Computed properties of Zr3MoCo2Cu2 (P4mm)

Zr3MoCo2Cu2 was modelled from Ti3MoCo2Cu2 (P4mm; itself made from TiCu by substitution) by replacing Ti by Zr.

How was it computed?
Our DFT code relaxed the cell in r2SCAN, with our DFT code's soft PAW datasets, plane waves to 500 eV, Gaussian smearing of 0.1 eV. That geometry also served for PBEsol+SOC (VASP). A copy was also relaxed with PBEsol (our DFT code).

Computing times, on virtual CPUs of a shared AMD EPYC server
Method | k-points | One run
r2SCAN (our DFT code) | 9×9×7 | 2.3 min on 1 CPU
PBEsol (our DFT code) | 9×9×7 | 59 s on 1 CPU
PBEsol+SOC (VASP) | 9×9×7 | not given
OFR2 (VASP) | 9×9×7 | not given
r2SCAN (our DFT code, second run) | 9×9×7 | 58 s on 1 CPU
One run is the wall time to compute the 8-atom cell from scratch, at fixed geometry with those k-points, plus any analysis of its bands, orbitals and charges, which differs between methods.

The properties listed below are for a state with no moment on Co. The density of states is a broadened average over interpolated bands, and can be 20% or more from the value at the Fermi level itself.

What does the calculation predict?
Property | Method and value
Formation energy (eV/atom) | r2SCAN gives 0.060, PBEsol gives −0.032
Volume per atom (Å³) | r2SCAN gives 15.66, PBEsol gives 15.29
Bulk modulus (GPa) | r2SCAN gives 152, PBEsol gives 158
Density of states at E_F (states/eV per atom) | r2SCAN gives 0.61, PBEsol gives 0.67, PBEsol+SOC gives 0.68
Shear modulus (GPa) | r2SCAN gives 46, PBEsol gives 49
Debye temperature from elasticity (K) | r2SCAN gives 319, PBEsol gives 328

It has no band gap in r2SCAN.

What is known of its stability?
At 0 K, PBEsol finds no imaginary vibration at the zone centre, though the machine-learned potential SevenNet-l3i5 finds it unstable, with imaginary vibration in a supercell of 64 atoms (down to 44i cm⁻¹). In r2SCAN it is unstable against its elements.

Where are the atoms?
The crystal is tetragonal (P4mm). Its primitive cell in extended XYZ format, in Å:
8
Lattice="4.4781 0 0 0 4.4781 0 0 0 6.2454" pbc="T T T"
Zr 0 2.239 4.036
Zr 2.239 2.239 1.971
Zr 2.239 0 4.036
Co 0 2.239 0.746
Co 2.239 0 0.746
Cu 2.239 2.239 5.576
Cu 0 0 5.756
Mo 0 0 2.114